Orthorhombic Y4OS3 from first principles

Y4OS3 was derived from Y4NS3 (Cmmm) by replacing N by O.

Method
The DFT code relaxed the cell in r2SCAN, with the DFT code's soft PAW datasets, plane waves to 500 eV, Gaussian smearing of 0.1 eV. A copy was also relaxed with the hybrid HSE06.

Computing times, on virtual CPUs of a shared AMD EPYC server
Method | k-points | One run
r2SCAN | 6×6×10 | 50 s on 1 CPU
HISS | 5×5×8 | 42 s on 4 CPUs
HSE06 | 5×5×8 | 43 s on 4 CPUs
One run is the wall time to compute the 8-atom cell from scratch, at fixed geometry with those k-points, plus any analysis of its bands, orbitals and charges, which differs between methods.

The formation energy's elemental references include the S8 molecule. The resistivity is only the part that phonons cause in a perfect, ordered crystal, by the Boltzmann equation with harmonic phonons and no thermal expansion. In tests, half of 74 compounds measured 1.1 to 2 times r2SCAN's value, or 1.2 to 2.1 times PBEsol's, in part from their defects. A quarter measured more, carbides often several times as much, and a few about a third less than was computed. Oxides are less sure: in IrO₂, both functionals give only about a quarter of a clean crystal's value. The mean over directions is the inverse of the mean conductivity, and is near a polycrystal's value. HSE06 tends to make a metal's bands too wide and its moments too large, so a GGA is often nearer to measurement.

Properties
Formation energy (eV/atom): r2SCAN gives −2.391, HSE06 gives −2.276
Volume per atom (Å³): r2SCAN gives 19.35, HSE06 gives 19.14
Resistivity from phonons at 300 K (mean over directions), in μΩ cm: r2SCAN gives 74.9
Bulk modulus (GPa): HSE06 gives 105

It has no band gap in r2SCAN, and the states at the Fermi level are mainly Y d. It has none in HISS or HSE06 either. PBEsol in a DFT program disagrees on the resistivity from phonons at 300 K (mean over directions), giving 51.5 μΩ cm.

Stability
At 0 K, r2SCAN finds no imaginary vibration in a supercell of 128 atoms.

Structure
{"space_group": "Cmmm (No. 65)", "abc_angstrom": [7.632, 10.739, 3.778], "angles": [90, 90, 90], "sites": [["O", "2c", 0, 0.5, 0.5], ["S", "2d", 0, 0, 0.5], ["S", "4e", 0.25, 0.25, 0], ["Y", "4g", 0.279, 0, 0], ["Y", "4j", 0, 0.2682, 0.5]]}